Computed properties of HfPbSi2O8 (P3)

HfPbSi2O8 was derived from SnGeSi2O8 (P3; itself made from SiO2 by substitution) by replacing Sn by Hf, then replacing Ge by Pb.

How was it computed?
r2SCAN: meta-GGA DFT (VASP), gave the structure
HSE06@PBE: hybrid DFT (GPAW), at the r2SCAN geometry
PBEsol: plane-wave DFT (GPAW), relaxed for itself

Computing times, on virtual CPUs of a shared Intel Xeon server
Method | k-points | One run
r2SCAN (VASP) | 5×5×3 | not given
r2SCAN (GPAW) | 5×5×3 | 9.2 min on 8 CPUs
PBEsol (GPAW) | 5×5×3 | 3.9 min on 2 CPUs
rSCAN (VASP) | 5×5×3 | not given
HSE06@PBE (GPAW) | 3×3×2 | 2.1 min on 4 CPUs
One run is the wall time to compute the 12-atom cell from scratch, at fixed geometry with those k-points, plus any analysis of its bands, orbitals and charges, which differs between methods.

A machine-learned potential finds that this structure, once disturbed, distorts and gains at least 15 meV per atom. Spin-orbit coupling is left out of the properties listed below, though the crystal holds Pb.

Where are the atoms?
The crystal is trigonal (P3). Its primitive cell in extended XYZ format, in Å:
12
Lattice="-2.7539 4.7698 0 -2.7539 -4.7698 0 0 0 9.5411" pbc="T T T"
O -0.806 1.307 9.507
O -2.288 3.033 4.717
O -4.237 1.272 4.717
O -3.483 3.418 9.507
O -1.737 0.465 4.717
O 0 0 7.332
O -2.754 1.59 2.541
O -3.973 0.045 9.507
Si 0 0 8.945
Si -2.754 1.59 4.143
Pb -2.754 1.59 0.532
Hf 0 0 5.392

What is known of its stability?
At 0 K, the machine-learned potential MACE-MPA-0 finds it unstable, with imaginary vibration at the zone centre (down to 85i cm⁻¹).

What does the calculation predict?
Property | Method and value
Band gap (eV) | r2SCAN gives 2.33, HSE06@PBE gives 3.57, PBEsol gives 1.88
Formation energy (eV/atom) | r2SCAN gives −2.522, PBEsol gives −2.282
Volume per atom (Å³) | r2SCAN gives 20.89, PBEsol gives 21.05
Harmonic-mean electron mass (m_e) | r2SCAN gives 1.286, PBEsol gives 1.227

In r2SCAN the gap is nearly direct; the valence edge is mainly O p; the conduction edge is mainly O p and Pb s.